Relaxed structures: MgSiO3

In MgSiO3, one Mg atom in 8 was replaced by Cr, Hf or Ta. All runs used one cell of 40 atoms, in which the atoms and the lattice relaxed.

MgSiO3 (Pnma), relaxed in PBEsol (VASP):
{"group": "Pnma", "cell": {"a": 4.944, "b": 6.917, "c": 4.789}, "sites": [["Mg", "4c", 0.0571, 0.25, 0.4851], ["O", "4c", 0.0347, 0.75, 0.1038], ["O", "8d", 0.2011, 0.5536, 0.696], ["Si", "4a", 0, 0, 0]]}

Cr substituting for Mg in MgSiO3 (Pnma), 1 in 8, spin-polarized, relaxed in PBEsol (VASP):
40
Lattice="-4.9612 0 -4.802 4.9433 0 -4.7835 0 -6.9451 0" pbc="T T T"
O 0.153 -1.736 -9.086
O -1.049 -6.581 -8.164
O -1.049 -3.837 -8.164
Cr 0.345 -5.209 -7.222
Mg -0.3 -1.736 -7.116
O -2.667 -5.209 -6.699
O 2.285 -5.209 -6.662
O 1.013 -3.053 -6.219
O 1.013 -0.42 -6.219
O -1.481 -3.098 -5.745
O 3.473 -3.09 -5.743
O -1.481 -0.374 -5.745
O 3.473 -0.383 -5.743
O -0.18 -5.209 -5.29
Mg -2.771 -1.736 -4.885
Mg 2.188 -1.736 -4.856
Si 4.937 -6.942 -4.786
Si -0.01 -3.457 -4.79
Si 4.937 -3.476 -4.786
Si -0.01 -0.015 -4.79
Mg -2.201 -5.209 -4.733
Mg 2.752 -5.209 -4.687
O 0.149 -1.736 -4.275
O -3.475 -6.578 -3.868
O -3.475 -3.839 -3.868
O 1.455 -6.57 -3.845
O 1.455 -3.847 -3.845
O -1.016 -6.562 -3.345
O -1.016 -3.855 -3.345
O -2.305 -1.736 -2.916
O 2.633 -1.736 -2.885
Mg 0.276 -5.209 -2.479
Si 2.468 -6.944 -2.394
Si -2.48 -3.451 -2.401
Si 2.468 -3.473 -2.394
Si -2.48 -0.021 -2.401
Mg -0.283 -1.736 -2.306
O 0.999 -3.099 -1.45
O 0.999 -0.374 -1.45
O -0.177 -5.209 -0.509

Hf substituting for Mg in MgSiO3 (Pnma), 1 in 8, spin-polarized, relaxed in PBEsol (VASP):
40
Lattice="-5.0332 0 -4.8622 5.032 0 -4.861 0 -6.9824 0" pbc="T T T"
O 0.182 -1.746 -9.21
O -1.043 -6.604 -8.256
O -1.043 -3.869 -8.256
Hf 0.393 -5.237 -7.366
Mg -0.302 -1.746 -7.229
O -2.743 -5.237 -6.799
O 2.449 -5.237 -6.752
O 0.95 -3.206 -6.393
O 0.95 -0.285 -6.393
O -1.527 -3.128 -5.786
O 3.511 -3.076 -5.819
O -1.527 -0.363 -5.786
O 3.511 -0.415 -5.819
O -0.243 -5.237 -5.289
Mg -2.83 -1.746 -4.952
Mg 2.259 -1.746 -4.861
Mg -2.257 -5.237 -4.84
Mg 2.807 -5.237 -4.751
Si -0.017 -3.479 -4.839
Si -0.017 -0.012 -4.839
O 0.212 -1.746 -4.393
O -3.529 -6.57 -3.889
O 1.504 -6.624 -3.93
O -3.529 -3.903 -3.889
O 1.504 -3.85 -3.93
O -0.971 -6.648 -3.356
O -0.971 -3.826 -3.356
O -2.341 -1.746 -2.959
O 2.703 -1.746 -2.908
Mg 0.286 -5.237 -2.522
Si -2.438 -3.457 -2.426
Si 2.494 -3.489 -2.416
Mg -0.249 -1.746 -2.389
Si -2.438 -0.034 -2.426
Si 2.494 -0.002 -2.416
O 1.01 -3.101 -1.479
O 1.01 -0.391 -1.479
O -0.205 -5.237 -0.551
Si -0.017 -3.488 -0.034
Si -0.017 -0.003 -0.034

Ta substituting for Mg in MgSiO3 (Pnma), 1 in 8, spin-polarized, relaxed in PBEsol (VASP):
40
Lattice="-4.9468 0 -4.8351 5.021 0 -4.9116 0 -6.9607 0" pbc="T T T"
O 0.235 -1.74 -9.256
O -0.924 -6.599 -8.273
O -0.924 -3.842 -8.273
Mg -0.228 -1.74 -7.256
Ta 0.309 -5.22 -7.211
O -2.611 -5.22 -6.803
O 2.413 -5.22 -6.832
O 1.007 -3.203 -6.412
O 1.007 -0.278 -6.412
O 3.519 -3.107 -5.852
O 3.519 -0.373 -5.852
O -1.45 -3.092 -5.808
O -1.45 -0.389 -5.808
O -0.223 -5.22 -5.202
Mg -2.75 -1.74 -4.915
Mg 2.299 -1.74 -4.918
Mg -2.229 -5.22 -4.824
Mg 2.825 -5.22 -4.813
Si 0.005 -3.461 -4.83
Si 0.005 -0.02 -4.83
O 0.245 -1.74 -4.397
O -3.391 -6.645 -3.985
O -3.391 -3.796 -3.985
O 1.532 -6.599 -3.939
O 1.532 -3.842 -3.939
O -0.956 -6.643 -3.334
O -0.956 -3.798 -3.334
O -2.318 -1.74 -2.908
O 2.697 -1.74 -2.949
Mg 0.297 -5.22 -2.512
Si -2.458 -3.462 -2.442
Si 2.499 -3.468 -2.444
Mg -0.263 -1.74 -2.389
Si -2.458 -0.018 -2.442
Si 2.499 -0.013 -2.444
O 1.001 -3.103 -1.514
O 1.001 -0.378 -1.514
O -0.163 -5.22 -0.517
Si 0.015 -3.474 -0.036
Si 0.015 -0.006 -0.036
